Crystal record: Al3BSbAs3 (Amm2)

Al3BSbAs3 was modelled from Ga3BP4 (Amm2; itself made from GaP by substitution) by replacing Ga by Al, then replacing P by Sb, then replacing 75% of the Sb by As in an ordered pattern.

Method
Our DFT code relaxed the cell in r2SCAN, with our DFT code's soft PAW datasets, plane waves to 500 eV, Gaussian smearing of 0.02 eV. That geometry also served for the hybrid HSE06 (PySCF). A copy was also relaxed with PBEsol (our DFT code).

Computing times, on virtual CPUs of a shared AMD EPYC server
Method | k-points | One run
r2SCAN (our DFT code) | 6×4×4 | 79 s on 1 CPU
r2SCAN (VASP) | 6×4×4 | not given
PBEsol (our DFT code) | 6×4×4 | 34 s on 1 CPU
mBJ (VASP) | 6×4×4 | not given
HSE06 (PySCF) | 4×2×2 | not given
One run is the wall time to compute the 8-atom cell from scratch, at fixed geometry with those k-points, plus any analysis of its bands, orbitals and charges, which differs between methods.

Spin-orbit coupling is left out of the properties listed below, though the crystal holds Sb.

Structure
The crystal is orthorhombic (Amm2). Its primitive cell in POSCAR format:
Al3BSbAs3
1.0
3.9366 0 0
0 3.9475 5.6301
0 -3.9475 5.6301
B As Sb Al
1 3 1 3
Direct
0 0.008 0.008
0.5 0.3786 0.3786
0 0.3411 0.8891
0 0.8891 0.3411
0.5 0.8911 0.8911
0.5 0.0082 0.4815
0.5 0.4815 0.0082
0 0.5025 0.5025

Properties
Band gap (eV): r2SCAN gives 1.05, HSE06 gives 1.48, PBEsol gives 0.70
Formation energy (eV/atom): r2SCAN gives −0.295, PBEsol gives −0.147
Volume per atom (Å³): r2SCAN gives 21.87, PBEsol gives 21.70
Bulk modulus (GPa): PBEsol gives 76

In r2SCAN the gap is direct; the valence edge is mainly As p and Sb p.

Stability
At 0 K, r2SCAN finds no imaginary vibration at the zone centre. Its r2SCAN energy of mixing from Al3BSb4 and Al3BAs4 in the Amm2 structure is −48 meV/atom.